Relaxed structures from a DFT study of Re on Mg's site in MgO (Fm-3m)

They can include metastable forms and reference structures, such as a clean host or a free molecule. Learned potentials proposed many of the starting structures, and made any amorphous part.

A periodic cell (Mg38O39Re, charge +2, net moment 3 μB), relaxed in HSE06:
78
Lattice="-6.306 4.204 6.306 -6.306 -6.306 4.204 6.306 4.204 6.306" pbc="T T T"
O 0 -0.003 2.034
O -2.092 -2.094 2.087
Mg -2.148 -0.001 2.144
Mg -4.156 -4.16 4.199
O -4.211 -2.105 4.199
Mg -2.1 -2.101 4.2
Mg -4.204 -0.002 4.203
O -2.093 -0.001 4.199
Mg 0.001 0.001 4.242
O -4.212 2.11 4.21
Mg -2.099 2.1 4.203
O 0.001 2.087 4.199
Mg 2.101 2.1 4.202
Mg -6.305 -4.165 6.349
O -4.212 -4.216 6.291
O -6.305 -2.117 6.292
Mg -4.204 -2.104 6.299
O -2.093 -2.105 6.303
Mg -6.305 -0.044 6.305
O -4.211 -0.001 6.302
Mg -2.1 -0.005 6.301
O 0.001 -0.011 6.314
Mg -4.156 2.054 6.302
O -2.103 2.108 6.305
Mg 0.001 2.105 6.301
O 2.105 2.108 6.305
O -6.305 2.164 6.3
Re -6.303 4.199 6.303
O -8.408 -2.107 8.411
Mg -6.305 -2.103 8.408
O -4.202 -2.107 8.411
Mg -2.148 -2.105 8.358
Mg -8.405 -0.005 8.403
O -6.305 -0.001 8.391
Mg -4.205 -0.005 8.403
O -2.092 -0.012 8.414
Mg 0.001 0.046 8.362
Mg -6.305 2.053 8.444
O -4.212 2.11 8.393
Mg -2.099 2.103 8.404
O 0.001 2.1 8.416
Mg 2.101 2.103 8.404
Mg -4.156 4.203 8.449
O -2.103 4.206 8.396
Mg 0.001 4.201 8.399
O 2.104 4.205 8.396
O -10.573 -2.104 10.505
Mg -8.364 -2.104 10.505
O -6.305 -2.104 10.506
Mg -4.246 -2.104 10.506
O -2.037 -2.103 10.506
O 0.001 -0.066 10.506
O -8.408 -0.009 10.502
Mg -6.305 -0.007 10.507
O -4.202 -0.009 10.502
Mg -2.148 0.044 10.505
O -6.305 2.109 10.492
Mg -4.204 2.103 10.506
O -2.093 2.099 10.505
Mg 0.001 2.142 10.503
O -4.211 4.203 10.504
Mg -2.1 4.202 10.508
O 0.001 4.215 10.515
O -2.092 6.315 10.516
Mg 0.001 6.263 10.459
Mg -8.405 -0.002 12.605
O -6.305 0.011 12.609
Mg -4.205 -0.002 12.604
O -2.092 -0.012 12.597
Mg -6.305 2.098 12.565
O -4.211 2.099 12.609
Mg -2.1 2.1 12.605
Mg -4.204 4.199 12.607
O -2.093 4.203 12.608
Mg -2.148 6.259 12.608
Mg -4.155 2.099 14.663
O -4.212 4.192 14.72
O -6.304 2.101 14.773

A periodic cell (Mg38O39Re, charge +1, net moment 2 μB), relaxed in HSE06:
78
Lattice="-6.306 4.204 6.306 -6.306 -6.306 4.204 6.306 4.204 6.306" pbc="T T T"
O -2.097 -2.097 2.091
Mg -2.123 -0.001 2.137
O 0.001 -0.002 2.127
Mg -4.181 -4.166 4.199
O -4.203 -2.099 4.197
Mg -2.098 -2.102 4.2
Mg -4.205 -0.002 4.202
O -2.101 0.001 4.204
Mg 0.001 0.001 4.226
O -4.207 2.107 4.206
Mg -2.098 2.102 4.203
O 0.001 2.101 4.204
Mg 2.1 2.102 4.203
Mg -6.305 -4.194 6.317
O -4.207 -4.212 6.295
O -6.305 -2.108 6.303
Mg -4.206 -2.104 6.3
O -2.101 -2.107 6.297
Mg -6.305 -0.029 6.305
O -4.203 -0.006 6.304
Mg -2.098 -0.004 6.301
O 0.001 -0.001 6.306
O -6.305 2.071 6.301
Mg -4.181 2.061 6.303
O -2.108 2.107 6.304
Mg 0.001 2.102 6.303
O 2.11 2.107 6.304
Mg 2.075 4.202 6.302
O 4.247 4.202 6.302
O -8.414 -2.107 8.411
Mg -6.305 -2.105 8.406
O -4.196 -2.107 8.411
Mg -2.123 -2.105 8.364
Mg -8.404 -0.005 8.405
O -6.305 -0.006 8.403
Mg -4.205 -0.005 8.405
O -2.097 -0.009 8.41
Mg 0.001 0.013 8.392
Mg -6.305 2.085 8.415
O -4.207 2.107 8.397
Mg -2.099 2.103 8.402
O 0.001 2.104 8.404
Mg 2.1 2.103 8.402
Mg -4.181 4.203 8.443
O -2.108 4.205 8.397
Mg 0.001 4.203 8.401
O 2.11 4.205 8.397
O -10.551 -2.103 10.505
Mg -8.379 -2.104 10.506
O -6.305 -2.104 10.506
O -8.414 -0.009 10.503
Mg -6.305 -0.004 10.504
O -4.196 -0.009 10.503
Mg -2.123 0.038 10.504
O 0.001 0.028 10.507
O -6.305 2.099 10.501
Mg -4.205 2.102 10.506
O -2.101 2.105 10.504
Mg 0.001 2.127 10.502
O -4.203 4.205 10.51
Mg -2.098 4.202 10.508
O 0.001 4.207 10.505
O -2.097 6.31 10.512
Mg 0.001 6.293 10.49
Mg -8.404 -0.004 12.605
O -6.305 -0.003 12.603
Mg -4.205 -0.004 12.605
O -2.097 -0.008 12.601
Mg -6.305 2.097 12.582
O -4.203 2.097 12.603
Mg -2.098 2.1 12.606
Mg -4.206 4.2 12.607
O -2.101 4.197 12.61
Mg -2.123 6.264 12.608
O -6.305 2.1 14.681
Mg -4.181 2.099 14.67
O -4.207 4.196 14.716
Re -6.304 2.102 16.807

A periodic cell (Mg38O39Re, net moment 1 μB), relaxed in HSE06:
78
Lattice="-6.306 4.204 6.306 -6.306 -6.306 4.204 6.306 4.204 6.306" pbc="T T T"
O -2.099 -2.099 2.094
Mg -2.116 -0.001 2.111
O 0.001 -0.002 2.155
Mg -4.215 -4.204 4.199
O -4.193 -2.095 4.197
Mg -2.101 -2.104 4.198
Mg -4.203 0 4.205
O -2.101 0.001 4.201
Mg 0.001 0 4.22
O -4.205 2.104 4.202
Mg -2.098 2.1 4.204
O 0.001 2.102 4.202
Mg 2.1 2.1 4.204
Mg -6.305 -4.206 6.289
O -4.204 -4.21 6.3
O -6.305 -2.102 6.308
Mg -4.203 -2.105 6.296
O -2.101 -2.107 6.3
Mg -6.305 -0.031 6.307
O -4.193 -0.011 6.304
Mg -2.101 -0.001 6.303
O 0.001 -0.001 6.305
O -6.305 1.985 6.3
Mg -4.215 2.098 6.303
O -2.1 2.098 6.304
Mg 0.001 2.098 6.305
O 2.102 2.098 6.304
O -8.406 -2.108 8.402
Mg -6.305 -2.108 8.403
O -4.204 -2.108 8.402
Mg -2.116 -2.105 8.39
Mg -8.405 -0.003 8.404
O -6.305 -0.012 8.412
Mg -4.205 -0.003 8.404
O -2.099 -0.006 8.407
Mg 0.001 0 8.419
Mg -6.305 2.098 8.388
O -4.205 2.105 8.4
Mg -2.099 2.102 8.403
O 0.001 2.11 8.395
Mg 2.101 2.102 8.403
Mg -4.188 4.203 8.418
O -2.1 4.206 8.405
Mg 0.001 4.206 8.404
O 2.102 4.206 8.405
O -10.454 -2.104 10.506
Mg -8.389 -2.104 10.506
O -6.305 -2.104 10.506
Mg -4.221 -2.104 10.506
O -2.156 -2.104 10.506
O -8.406 0.001 10.503
Mg -6.305 0 10.502
O -4.204 0.001 10.503
Mg -2.089 0 10.505
O 0.001 0.113 10.507
O -6.305 2.099 10.502
Mg -4.203 2.1 10.504
O -2.11 2.109 10.503
Mg 0.001 2.129 10.5
O -4.203 4.205 10.507
Mg -2.101 4.204 10.511
O 0.001 4.2 10.499
O -2.1 6.308 10.508
Mg 0.001 6.305 10.518
Mg -8.403 -0.002 12.604
O -6.305 -0.004 12.605
Mg -4.206 -0.002 12.604
O -2.099 -0.006 12.606
Mg -6.305 2.098 12.587
O -4.203 2.097 12.606
Mg -2.101 2.099 12.602
Mg -4.203 4.203 12.609
O -2.111 4.193 12.61
Mg -2.089 6.302 12.609
O -6.305 2.1 14.652
Mg -4.188 2.099 14.696
O -4.205 4.198 14.713
Re -6.305 2.1 16.812

A periodic cell (Mg38O39Re, charge -1), relaxed in HSE06:
78
Lattice="-6.306 4.204 6.306 -6.306 -6.306 4.204 6.306 4.204 6.306" pbc="T T T"
O -2.098 -2.107 2.095
Mg -2.072 -0.004 2.07
O 0.006 -0.003 2.23
Mg -4.222 -4.235 4.196
O -4.189 -2.099 4.194
Mg -2.1 -2.104 4.193
Mg -4.195 -0.001 4.202
O -2.106 -0.001 4.206
Mg 0.006 0 4.222
O -4.198 2.097 4.198
Mg -2.095 2.096 4.201
O 0.005 2.107 4.207
Mg 2.105 2.096 4.201
Mg -6.3 -4.236 6.272
O -4.197 -4.21 6.299
O -6.301 -2.101 6.304
Mg -4.195 -2.112 6.296
O -2.106 -2.112 6.292
Mg -6.301 -0.03 6.306
O -4.189 -0.014 6.303
Mg -2.1 -0.009 6.304
O 0.005 -0.001 6.294
O -6.3 1.962 6.301
Mg -4.222 2.123 6.302
O -2.085 2.086 6.303
Mg 0.006 2.088 6.306
O 2.099 2.086 6.304
Re -6.3 4.199 6.299
O -4.064 4.198 6.299
Mg -2.071 4.199 6.3
O 0.006 4.199 6.3
Mg 2.082 4.198 6.3
O 4.075 4.199 6.3
O -8.391 -2.111 8.391
Mg -6.299 -2.114 8.394
O -4.207 -2.111 8.391
Mg -2.071 -2.11 8.428
Mg -8.401 -0.009 8.401
O -6.301 -0.015 8.413
Mg -4.201 -0.009 8.401
O -2.098 -0.006 8.403
Mg 0.005 -0.034 8.428
Mg -6.301 2.125 8.375
O -4.198 2.097 8.401
Mg -2.095 2.1 8.402
O 0.005 2.106 8.391
Mg 2.105 2.1 8.403
Mg -4.223 4.2 8.375
O -2.086 4.202 8.413
Mg 0.006 4.205 8.411
O 2.098 4.202 8.412
O -8.392 0.005 10.5
Mg -6.3 0.003 10.498
O -4.208 0.005 10.5
Mg -2.071 -0.031 10.502
O 0.006 0.129 10.502
O -6.301 2.091 10.509
Mg -4.195 2.1 10.5
O -2.106 2.105 10.5
Mg 0.006 2.121 10.498
O -4.189 4.203 10.512
Mg -2.1 4.203 10.508
O 0.006 4.192 10.5
O -2.098 6.301 10.505
Mg 0.005 6.327 10.532
Mg -8.4 -0.005 12.603
O -6.3 -0.017 12.597
Mg -4.2 -0.005 12.603
O -2.097 -0.007 12.605
Mg -6.3 2.091 12.581
O -4.189 2.092 12.598
Mg -2.1 2.092 12.602
Mg -4.195 4.194 12.61
O -2.106 4.19 12.61
Mg -2.071 6.327 12.608
O -6.299 2.094 14.573
Mg -4.222 2.094 14.734
O -4.198 4.198 14.709

A periodic cell (Mg38O39Re, charge +5), relaxed in DD-RSH-CAM:
78
Lattice="-6.306 4.204 6.306 -6.306 -6.306 4.204 6.306 4.204 6.306" pbc="T T T"
O 0 0.005 1.848
O -2.07 -2.063 2.065
Mg -2.211 0.007 2.208
Re -6.3 -6.302 4.203
Mg -4.092 -4.097 4.199
O -4.222 -2.098 4.198
Mg -2.099 -2.086 4.197
Mg -4.206 0.008 4.219
O -2.082 0.007 4.207
O -4.233 2.14 4.241
Mg -2.092 2.103 4.218
O 0.002 2.07 4.208
Mg 2.095 2.103 4.218
Mg 0.001 0.014 4.332
O -4.233 -4.238 6.27
O -6.305 -2.134 6.276
Mg -4.205 -2.106 6.29
O -2.081 -2.105 6.303
Mg -6.304 -0.127 6.319
O -4.221 0 6.311
Mg -2.098 -0.014 6.313
O 0.001 -0.028 6.34
Mg -4.094 1.999 6.311
O -2.099 2.12 6.319
Mg 0.001 2.113 6.311
O 2.101 2.121 6.319
O -6.306 2.358 6.309
O 4.463 4.205 6.306
Mg -6.304 -4.114 6.413
Mg -2.21 -2.105 8.302
Mg 0.002 0.108 8.32
O -8.404 -2.113 8.425
Mg -6.304 -2.104 8.417
O -4.204 -2.113 8.424
Mg -8.398 -0.012 8.407
O -6.305 -0.002 8.374
Mg -4.211 -0.012 8.407
O -2.07 -0.035 8.444
O -4.233 2.14 8.372
Mg -2.092 2.118 8.409
O 0.002 2.107 8.442
Mg 2.095 2.117 8.409
O -2.098 4.219 8.392
Mg 0.002 4.21 8.399
O 2.102 4.218 8.391
Mg -6.304 1.997 8.496
Mg -4.093 4.211 8.514
Mg 0.002 6.219 10.403
O -10.762 -2.1 10.511
Mg -8.281 -2.101 10.51
O -6.303 -2.1 10.51
Mg -4.326 -2.1 10.51
O 0.002 -0.251 10.508
O -8.403 -0.015 10.497
Mg -6.304 -0.008 10.505
O -4.204 -0.014 10.498
Mg -2.209 0.107 10.506
O -6.305 2.133 10.477
Mg -4.206 2.119 10.504
O -2.082 2.106 10.505
Mg 0.001 2.232 10.498
O -4.222 4.212 10.512
Mg -2.099 4.212 10.525
O 0.001 4.239 10.54
O -2.07 6.344 10.547
Mg -6.304 2.091 12.484
Mg -8.398 0.003 12.598
O -6.304 0.035 12.608
Mg -4.211 0.002 12.599
O -2.07 -0.035 12.576
O -4.221 2.099 12.611
Mg -2.098 2.097 12.597
Mg -4.205 4.191 12.618
O -2.082 4.203 12.617
Mg -2.211 6.202 12.617
Mg -4.093 2.099 14.61
O -4.233 4.169 14.75
O -6.305 2.099 14.968

A periodic cell (Mg38O39Re, charge +4, net moment 1 μB), relaxed in DD-RSH-CAM:
78
Lattice="-6.306 4.204 6.306 -6.306 -6.306 4.204 6.306 4.204 6.306" pbc="T T T"
O 0.002 -0.001 1.923
O -2.084 -2.078 2.071
Mg -2.177 0 2.204
Mg -4.127 -4.102 4.196
O -4.218 -2.098 4.196
Mg -2.097 -2.095 4.195
Mg -4.206 0.001 4.21
O -2.085 0 4.207
O -4.219 2.125 4.227
Mg -2.096 2.101 4.211
O 0.001 2.076 4.202
Mg 2.099 2.101 4.211
Mg 0.002 0.007 4.293
O -4.219 -4.234 6.274
O -6.305 -2.129 6.283
Mg -4.206 -2.111 6.291
O -2.085 -2.11 6.295
Mg -6.305 -0.097 6.313
O -4.218 -0.012 6.306
Mg -2.097 -0.014 6.306
O 0.002 -0.022 6.325
Mg -4.126 1.992 6.306
O -2.11 2.118 6.311
Mg 0.001 2.1 6.305
O 2.113 2.118 6.311
O -6.304 2.273 6.304
O -4.46 4.2 6.302
Mg -1.983 4.2 6.302
O 0.001 4.2 6.302
Mg 1.985 4.2 6.302
O 4.462 4.2 6.302
Mg -6.305 -4.144 6.376
Mg -2.176 -2.11 8.298
Mg 0.001 0.071 8.341
O -8.416 -2.115 8.423
Mg -6.305 -2.109 8.406
O -4.193 -2.115 8.423
Mg -8.402 -0.015 8.407
O -6.305 -0.006 8.382
Mg -4.207 -0.015 8.406
O -2.084 -0.032 8.43
O -4.219 2.126 8.377
Mg -2.096 2.109 8.401
O 0.001 2.101 8.426
Mg 2.099 2.109 8.401
O -2.111 4.209 8.384
Mg 0.001 4.204 8.402
O 2.113 4.21 8.384
Mg -6.305 2.024 8.467
Mg -4.127 4.204 8.51
Mg 0.001 6.239 10.432
O 0.002 -0.179 10.504
O -8.417 -0.023 10.497
Mg -6.305 -0.006 10.502
O -4.193 -0.023 10.496
Mg -2.177 0.102 10.502
O -6.304 2.117 10.483
Mg -4.206 2.108 10.501
O -2.085 2.106 10.502
Mg 0.001 2.192 10.495
O -4.218 4.204 10.513
Mg -2.097 4.205 10.516
O 0.002 4.223 10.525
O -2.084 6.329 10.534
Mg -6.304 2.088 12.514
Mg -8.402 -0.007 12.597
O -6.305 0.018 12.606
Mg -4.207 -0.006 12.597
O -2.084 -0.03 12.58
O -4.219 2.094 12.6
Mg -2.097 2.094 12.597
Mg -4.206 4.19 12.613
O -2.085 4.193 12.612
Mg -2.176 6.197 12.612
Re 0 8.404 12.608
Mg -4.127 2.094 14.604
O -4.219 4.173 14.736
O -6.304 2.095 14.885

A periodic cell (Mg38O39Re, charge +3, net moment 2 μB), relaxed in DD-RSH-CAM:
78
Lattice="-6.306 4.204 6.306 -6.306 -6.306 4.204 6.306 4.204 6.306" pbc="T T T"
O 0 0.001 1.928
O -2.085 -2.089 2.083
Mg -2.176 0 2.147
Mg -4.128 -4.157 4.197
O -4.219 -2.11 4.199
Mg -2.103 -2.096 4.196
Mg -4.201 0.002 4.207
O -2.086 -0.001 4.194
O -4.219 2.114 4.215
Mg -2.097 2.098 4.202
O 0.001 2.077 4.195
Mg 2.099 2.098 4.202
Mg 0.001 0.006 4.279
O -4.219 -4.22 6.287
O -6.305 -2.122 6.279
Mg -4.201 -2.107 6.294
O -2.086 -2.104 6.307
Mg -6.305 -0.081 6.309
O -4.219 0.005 6.302
Mg -2.103 -0.009 6.306
O 0.001 -0.024 6.32
Mg -4.128 2.052 6.303
O -2.095 2.107 6.306
Mg 0.001 2.108 6.3
O 2.097 2.107 6.306
O -6.306 2.269 6.303
Re -6.298 4.201 6.302
Mg -6.305 -4.139 6.372
Mg 0.001 0.069 8.336
O -8.402 -2.108 8.41
Mg -6.305 -2.102 8.411
O -4.208 -2.108 8.41
Mg -2.176 -2.106 8.354
Mg -8.404 -0.004 8.401
O -6.305 0.003 8.38
Mg -4.207 -0.004 8.401
O -2.085 -0.017 8.419
O -4.219 2.115 8.389
Mg -2.098 2.103 8.406
O 0.001 2.095 8.427
Mg 2.099 2.102 8.406
O -2.095 4.207 8.397
Mg 0.001 4.2 8.396
O 2.098 4.206 8.397
Mg -6.305 2.029 8.471
Mg -4.129 4.204 8.452
Mg 0.001 6.237 10.434
O -10.597 -2.104 10.505
Mg -8.342 -2.104 10.506
O -6.304 -2.104 10.506
Mg -4.265 -2.104 10.506
O -2.007 -2.104 10.506
O 0 -0.172 10.503
O -8.401 -0.008 10.501
Mg -6.305 -0.009 10.508
O -4.209 -0.009 10.501
Mg -2.177 0.048 10.504
O -6.305 2.122 10.487
Mg -4.201 2.108 10.502
O -2.086 2.094 10.505
Mg 0.001 2.179 10.498
O -4.219 4.203 10.499
Mg -2.103 4.206 10.513
O 0.001 4.22 10.528
O -2.085 6.319 10.521
Mg -6.305 2.092 12.529
Mg -8.404 0.001 12.605
O -6.305 0.022 12.612
Mg -4.207 0 12.605
O -2.085 -0.017 12.592
O -4.219 2.1 12.614
Mg -2.104 2.096 12.6
Mg -4.201 4.195 12.611
O -2.086 4.208 12.608
Mg -2.176 6.254 12.609
Mg -4.128 2.098 14.661
O -4.219 4.187 14.723
O -6.306 2.098 14.879

A periodic cell (Mg38O39Re, charge +2, net moment 3 μB), relaxed in DD-RSH-CAM:
78
Lattice="-6.306 4.204 6.306 -6.306 -6.306 4.204 6.306 4.204 6.306" pbc="T T T"
O 0 -0.003 2.027
O -2.093 -2.094 2.089
Mg -2.151 -0.001 2.146
Mg -4.154 -4.158 4.199
O -4.211 -2.106 4.199
Mg -2.1 -2.1 4.201
Mg -4.205 -0.003 4.203
O -2.093 -0.001 4.198
Mg 0.001 0.001 4.247
O -4.211 2.109 4.209
Mg -2.098 2.1 4.203
O 0.001 2.087 4.198
Mg 2.101 2.1 4.203
O -4.212 -4.215 6.292
O -6.305 -2.118 6.292
Mg -4.204 -2.103 6.298
O -2.092 -2.105 6.304
Mg -6.305 -0.049 6.305
O -4.211 0 6.302
Mg -2.1 -0.005 6.301
O 0.001 -0.011 6.316
Mg -4.154 2.053 6.303
O -2.103 2.108 6.305
Mg 0.001 2.106 6.3
O 2.105 2.108 6.305
O -6.305 2.171 6.3
Re -6.303 4.198 6.303
Mg -6.305 -4.163 6.351
O -8.409 -2.107 8.411
Mg -6.305 -2.102 8.409
O -4.201 -2.107 8.412
Mg -2.15 -2.105 8.356
Mg -8.404 -0.005 8.403
O -6.305 0 8.391
Mg -4.206 -0.005 8.403
O -2.092 -0.011 8.413
Mg 0.001 0.048 8.361
Mg -6.305 2.051 8.446
O -4.211 2.11 8.394
Mg -2.099 2.104 8.404
O 0.001 2.099 8.416
Mg 2.1 2.104 8.404
O -2.103 4.206 8.396
Mg 0.001 4.201 8.398
O 2.105 4.205 8.396
Mg -4.154 4.203 8.451
O -10.581 -2.104 10.505
Mg -8.36 -2.104 10.505
O -6.305 -2.104 10.506
Mg -4.25 -2.104 10.506
O -2.029 -2.103 10.506
O 0.001 -0.073 10.506
O -8.409 -0.009 10.502
Mg -6.305 -0.007 10.507
O -4.201 -0.009 10.502
Mg -2.15 0.046 10.505
O -6.305 2.109 10.491
Mg -4.204 2.104 10.506
O -2.093 2.099 10.505
Mg 0.001 2.147 10.502
O -4.211 4.203 10.503
Mg -2.1 4.202 10.509
O 0.001 4.216 10.515
O -2.092 6.314 10.515
Mg 0.001 6.262 10.456
Mg -8.405 -0.002 12.604
O -6.305 0.011 12.609
Mg -4.206 -0.002 12.604
O -2.093 -0.011 12.598
Mg -6.305 2.097 12.56
O -4.211 2.1 12.609
Mg -2.099 2.101 12.604
Mg -4.204 4.199 12.606
O -2.093 4.204 12.608
Mg -2.15 6.257 12.609
Mg -4.153 2.099 14.661
O -4.211 4.192 14.719
O -6.304 2.102 14.779

A periodic cell (Mg38O39Re, charge +1, net moment 2 μB), relaxed in DD-RSH-CAM:
78
Lattice="-6.306 4.204 6.306 -6.306 -6.306 4.204 6.306 4.204 6.306" pbc="T T T"
O -2.097 -2.097 2.092
Mg -2.124 0 2.14
O 0.001 -0.002 2.123
Mg -4.179 -4.164 4.198
O -4.202 -2.1 4.197
Mg -2.098 -2.102 4.201
Mg -4.206 -0.003 4.202
O -2.101 0.001 4.204
Mg 0.001 0.002 4.226
O -4.207 2.106 4.206
Mg -2.098 2.102 4.203
O 0.001 2.101 4.204
Mg 2.1 2.102 4.203
Mg -6.305 -4.192 6.319
O -4.207 -4.211 6.295
O -6.305 -2.108 6.303
Mg -4.206 -2.102 6.299
O -2.101 -2.107 6.297
Mg -6.305 -0.028 6.305
O -4.203 -0.006 6.304
Mg -2.098 -0.004 6.3
O 0.001 0 6.306
O -6.305 2.074 6.301
Mg -4.179 2.058 6.303
O -2.108 2.107 6.304
Mg 0.001 2.103 6.303
O 2.11 2.107 6.304
Mg 2.074 4.202 6.302
O 4.252 4.202 6.302
O -8.415 -2.107 8.411
Mg -6.305 -2.105 8.406
O -4.196 -2.107 8.411
Mg -2.124 -2.105 8.361
Mg -8.404 -0.005 8.405
O -6.305 -0.006 8.404
Mg -4.206 -0.005 8.405
O -2.096 -0.008 8.409
Mg 0.001 0.015 8.39
Mg -6.305 2.083 8.417
O -4.208 2.107 8.398
Mg -2.098 2.104 8.402
O 0.001 2.104 8.403
Mg 2.1 2.104 8.402
Mg -4.179 4.204 8.446
O -2.108 4.205 8.396
Mg 0.001 4.203 8.401
O 2.111 4.205 8.397
O -10.556 -2.103 10.505
Mg -8.378 -2.104 10.506
O -6.305 -2.104 10.506
O -8.414 -0.009 10.503
Mg -6.305 -0.004 10.505
O -4.195 -0.009 10.503
Mg -2.124 0.04 10.504
O 0.001 0.024 10.507
O -6.305 2.098 10.502
Mg -4.206 2.102 10.507
O -2.101 2.104 10.504
Mg 0.001 2.127 10.502
O -4.203 4.205 10.51
Mg -2.098 4.201 10.508
O 0.001 4.206 10.504
O -2.097 6.309 10.512
Mg 0.001 6.291 10.488
Mg -8.404 -0.004 12.604
O -6.305 -0.003 12.604
Mg -4.206 -0.004 12.604
O -2.097 -0.007 12.601
Mg -6.305 2.096 12.582
O -4.203 2.097 12.604
Mg -2.098 2.102 12.605
Mg -4.206 4.2 12.606
O -2.101 4.198 12.61
Mg -2.124 6.262 12.609
O -6.305 2.1 14.684
Mg -4.18 2.099 14.668
O -4.207 4.196 14.715
Re -6.304 2.102 16.807

A periodic cell (Mg38O39Re, net moment 1 μB), relaxed in DD-RSH-CAM:
78
Lattice="-6.306 4.204 6.306 -6.306 -6.306 4.204 6.306 4.204 6.306" pbc="T T T"
O -2.099 -2.099 2.094
Mg -2.118 0 2.113
O 0.001 -0.002 2.154
Mg -4.213 -4.203 4.198
O -4.192 -2.095 4.197
Mg -2.1 -2.104 4.199
Mg -4.204 -0.002 4.205
O -2.102 0.001 4.201
Mg 0.001 0 4.219
O -4.205 2.103 4.202
Mg -2.097 2.1 4.204
O 0.001 2.103 4.203
Mg 2.099 2.1 4.204
Mg -6.305 -4.204 6.291
O -4.204 -4.209 6.299
O -6.305 -2.1 6.308
Mg -4.204 -2.104 6.296
O -2.102 -2.107 6.3
Mg -6.305 -0.029 6.307
O -4.192 -0.011 6.304
Mg -2.101 -0.002 6.302
O 0.001 -0.001 6.304
O -6.305 1.985 6.3
Mg -4.213 2.097 6.303
O -2.099 2.097 6.304
Mg 0.001 2.099 6.305
O 2.101 2.097 6.304
O -8.406 -2.108 8.401
Mg -6.305 -2.107 8.403
O -4.204 -2.108 8.401
Mg -2.118 -2.106 8.388
Mg -8.404 -0.004 8.404
O -6.305 -0.012 8.413
Mg -4.206 -0.004 8.404
O -2.099 -0.007 8.407
Mg 0.001 0.002 8.417
Mg -6.305 2.097 8.39
O -4.205 2.105 8.4
Mg -2.098 2.102 8.403
O 0.001 2.11 8.394
Mg 2.1 2.102 8.403
Mg -4.186 4.204 8.419
O -2.1 4.206 8.406
Mg 0.001 4.205 8.404
O 2.102 4.206 8.406
O -10.455 -2.104 10.506
Mg -8.39 -2.104 10.506
O -6.305 -2.104 10.506
Mg -4.22 -2.104 10.506
O -2.155 -2.104 10.506
O -8.405 0.001 10.503
Mg -6.305 0 10.502
O -4.205 0.001 10.503
Mg -2.091 0.001 10.504
O 0.001 0.114 10.507
O -6.305 2.099 10.503
Mg -4.203 2.1 10.505
O -2.111 2.109 10.503
Mg 0.001 2.127 10.5
O -4.202 4.205 10.507
Mg -2.1 4.202 10.511
O 0.001 4.199 10.499
O -2.1 6.307 10.508
Mg 0.001 6.302 10.516
Mg -8.403 -0.002 12.603
O -6.305 -0.005 12.604
Mg -4.206 -0.002 12.603
O -2.099 -0.005 12.605
Mg -6.305 2.098 12.588
O -4.202 2.097 12.606
Mg -2.1 2.1 12.602
Mg -4.203 4.202 12.608
O -2.112 4.193 12.61
Mg -2.09 6.301 12.609
O -6.305 2.1 14.653
Mg -4.186 2.098 14.694
O -4.205 4.197 14.713
Re -6.305 2.1 16.812

A periodic cell (Mg38O39Re, charge -1), relaxed in DD-RSH-CAM:
78
Lattice="-6.306 4.204 6.306 -6.306 -6.306 4.204 6.306 4.204 6.306" pbc="T T T"
O -2.097 -2.106 2.094
Mg -2.073 -0.004 2.071
O 0.006 -0.003 2.232
Mg -4.221 -4.234 4.196
O -4.188 -2.097 4.194
Mg -2.1 -2.103 4.193
Mg -4.195 -0.001 4.202
O -2.107 -0.001 4.208
Mg 0.006 0 4.219
O -4.198 2.098 4.2
Mg -2.095 2.096 4.201
O 0.005 2.108 4.209
Mg 2.105 2.096 4.202
Mg -6.3 -4.233 6.273
O -4.198 -4.211 6.298
O -6.301 -2.097 6.305
Mg -4.195 -2.112 6.296
O -2.107 -2.112 6.29
Mg -6.301 -0.026 6.306
O -4.188 -0.016 6.304
Mg -2.1 -0.01 6.304
O 0.005 0 6.29
O -6.3 1.96 6.301
Mg -4.22 2.121 6.302
O -2.083 2.085 6.304
Mg 0.007 2.088 6.306
O 2.097 2.085 6.304
Re -6.3 4.199 6.299
O -4.06 4.198 6.299
Mg -2.073 4.199 6.3
O 0.005 4.199 6.3
Mg 2.083 4.198 6.3
O 4.071 4.199 6.3
O -8.389 -2.112 8.39
Mg -6.299 -2.115 8.393
O -4.209 -2.112 8.39
Mg -2.073 -2.11 8.427
Mg -8.4 -0.009 8.401
O -6.301 -0.017 8.414
Mg -4.201 -0.009 8.401
O -2.097 -0.008 8.404
Mg 0.005 -0.033 8.425
Mg -6.301 2.124 8.378
O -4.198 2.098 8.4
Mg -2.094 2.1 8.402
O 0.005 2.108 8.39
Mg 2.105 2.1 8.403
Mg -4.221 4.201 8.377
O -2.084 4.203 8.414
Mg 0.006 4.205 8.411
O 2.096 4.203 8.413
O -8.39 0.006 10.5
Mg -6.3 0.003 10.497
O -4.21 0.006 10.499
Mg -2.073 -0.03 10.502
O 0.006 0.132 10.501
O -6.301 2.09 10.514
Mg -4.195 2.1 10.5
O -2.107 2.107 10.499
Mg 0.006 2.118 10.498
O -4.188 4.203 10.513
Mg -2.1 4.203 10.509
O 0.006 4.188 10.499
O -2.097 6.302 10.506
Mg 0.005 6.324 10.531
Mg -8.4 -0.005 12.602
O -6.3 -0.018 12.595
Mg -4.201 -0.005 12.602
O -2.097 -0.008 12.604
Mg -6.3 2.091 12.584
O -4.188 2.092 12.596
Mg -2.1 2.092 12.601
Mg -4.195 4.194 12.61
O -2.107 4.189 12.61
Mg -2.073 6.325 12.608
O -6.299 2.094 14.571
Mg -4.22 2.094 14.733
O -4.198 4.197 14.709
